Magnetic moments of CdFeSi2O6 (C2/c)

The starting structure is that of CaFeSi2O6 (C2/c), with Ca replaced by Cd.

VASP relaxed the atoms and the lattice in PBE+U, with PBE PAW potentials (O, Si, Fe_pv, Cd), a 520 eV cutoff, Gaussian smearing of 0.05 eV, U = 5.3 eV on Fe d and 4×4×5 k-points along the computed cell's own vectors. r2SCAN was run once at that geometry, with no U, from the same starting spins. The spins are collinear and spin–orbit coupling is left out, so no moment has an orbital part. An atom's moment is the part within a sphere round it, so the atoms' moments needn't add up to the cell's. In a test, such moments on V to Ni lay typically 0.2 to 0.4 μB from measured ordered moments. In a test, a search of spin orders like the one below ended with antiparallel spins for three in four known antiferromagnets, and with parallel ones for seven in eight ferromagnets.

Computing times, on virtual CPUs of a shared Intel Xeon server
Method | k-points | Work | Runs | Total CPU time
PBE+U (VASP) | 4×4×5 | 1 cell of 20 atoms, relaxed | 5 | 94 min
r2SCAN (VASP) | 4×4×5 | 1 cell of 20 atoms, fixed geometry | 1 | 42 min
A total includes any relaxation, mostly from another method's geometry, and further runs for band edges, spin states, other properties or references, whose cells and meshes can differ.

The PBE+U formation energy is against the pure elements, each relaxed by the same method but with no U on Fe. It includes the fitted corrections of Wang et al. (2021) that the Materials Project uses: −0.687 eV for each O and −2.256 eV for each Fe. In a test on known compounds, such values lay typically 0.05 eV per atom from measured enthalpies, and over 0.18 in one case of ten. It doesn't show whether the crystal is stable against other compounds.

The crystal is monoclinic (C2/c). Its 20-atom cell in extended XYZ format, in Å:
20
Lattice="5.0263 -4.6448 -0.0165 5.0263 4.6448 -0.0165 -1.7206 0 5.149" pbc="T T T"
O 0.956 0.786 0.792
O 8.236 0.786 1.75
O 7.376 -0.786 4.324
O 0.096 -0.786 3.366
O 3.137 2.251 1.699
O 6.055 2.251 0.843
O 5.195 -2.251 3.417
O 2.277 -2.251 4.273
O 3.467 0.056 0.186
O 5.725 0.056 2.356
O 4.865 -0.056 4.931
O 2.607 -0.056 2.76
Si 2.499 0.809 1.32
Si 6.693 0.809 1.222
Si 5.833 -0.809 3.797
Si 1.639 -0.809 3.894
Fe 4.596 3.754 1.271
Fe 3.736 -3.754 3.845
Cd 4.596 -2.051 1.271
Cd 3.736 2.051 3.845

Spin moments in μB, in the same order of atoms:
PBE+U: 0.03 0.03 0.03 0.03 0.02 0.02 0.02 0.02 0.00 0.00 0.00 0.00 0.01 0.01 0.01 0.01 3.76 3.76 0.00 0.00
r2SCAN: 0.06 0.06 0.06 0.06 0.04 0.04 0.04 0.04 0.00 0.00 0.00 0.00 0.01 0.01 0.01 0.01 3.68 3.68 0.00 0.00

Net spin moment of the 20-atom cell: PBE+U gives 8.00 μB, r2SCAN gives 8.02 μB
Formation energy: PBE+U gives −2.554 eV/atom
Volume: PBE+U gives 12.01 Å³ per atom

In PBE+U the state given has parallel spins, and a gap at the computed k-points. Its spins started with sizes of 5 μB on Fe. The crystal was first relaxed from a start with parallel spins, and one other pattern of signs was then tried at that geometry. The first state is the one given. The other had antiparallel spins that cancel, and lay 1 meV per atom of Fe above it. So small a difference leaves the true order open. The relaxation kept the symmetry of the atoms and their starting spins. Any distortions of under 0.02 Å were then averaged out.